Relaxed structures: Ga4Sb3P

The amount of Te in Ga4Sb3P was varied, by putting it in place of one Sb atom in cells of 32 and 16 atoms. In each cell the atoms and the lattice relaxed.

Te substituting for Sb in Ga4Sb3P (P-43m), 8.33% Te, relaxed in PBEsol (VASP):
{"group": "I-42m", "cell": {"a": 11.95, "c": 11.876}, "sites": [["Ga", "8i", 0.1316, 0.1316, 0.3826], ["Ga", "8i", 0.137, 0.137, 0.8793], ["Ga", "16j", 0.1313, 0.3674, 0.618], ["P", "8i", 0.2488, 0.2488, 0.5017], ["Sb", "2b", 0, 0, 0.5], ["Sb", "4c", 0, 0.5, 0], ["Sb", "16j", 0.0015, 0.2501, 0.2496], ["Te", "2a", 0, 0, 0]]}

Te substituting for Sb in Ga4Sb3P (P-43m), 16.7% Te, relaxed in PBEsol (VASP):
{"group": "I-4m2", "cell": {"a": 8.507, "c": 11.799}, "sites": [["Ga", "8i", 0, 0.2624, 0.6174], ["Ga", "8i", 0, 0.2738, 0.1202], ["P", "4f", 0, 0.5, 0.5032], ["Sb", "2b", 0, 0, 0.5], ["Sb", "8h", 0.2487, 0.2513, 0.75], ["Te", "2a", 0, 0, 0]]}
